Computed properties of NbMo6Al (Pm-3)

This crystal was derived from TaMo6Al (Pm-3; itself made from Mo3Al by substitution) by replacing Ta by Nb.

How was it computed?
We optimised the atoms and lattice with plane-wave PBE in VASP, keeping the symmetry. For comparison we relaxed it with the machine-learned potential SevenNet-0.

Computing times, on virtual CPUs of a shared server
Method | k-points | One run
PBE (VASP) | 8×8×8 | not given
r2SCAN (GPAW) | 8×8×8 | 4 min on 8 CPUs
SevenNet-0 | n/a | under 1 s on 1 CPU
One run is the wall time to compute the 8-atom cell from scratch, at fixed geometry with those k-points, plus any analysis of its bands, orbitals and charges, which differs between methods.

The density of states is a broadened average over interpolated bands, and can be 20% or more from the value at the Fermi level itself.

Where are the atoms?
The crystal is cubic (Pm-3). Its primitive cell in POSCAR format:
NbMo6Al
1.0
-5.0405 0 0
0 0 5.0405
0 5.0405 0
Al Mo Nb
1 6 1
Direct
0.5 0.5 0.5
0.7478 0.5 0
0.2522 0.5 0
0 0.2522 0.5
0 0.7478 0.5
0.5 0 0.7478
0.5 0 0.2522
0 0 0

What is known of its stability?
At 0 K, SevenNet-0 finds no imaginary vibration in a supercell of 64 atoms.

What does the calculation predict?
Formation energy (eV/atom): PBE gives −0.037, SevenNet-0 gives −0.181
Volume per atom (Å³): PBE gives 16.01, SevenNet-0 gives 16.11
Bulk modulus (GPa): SevenNet-0 gives 230
Density of states at E_F (states/eV per atom): PBE gives 0.75

It has no band gap in PBE, and the states at the Fermi level are mainly Mo d.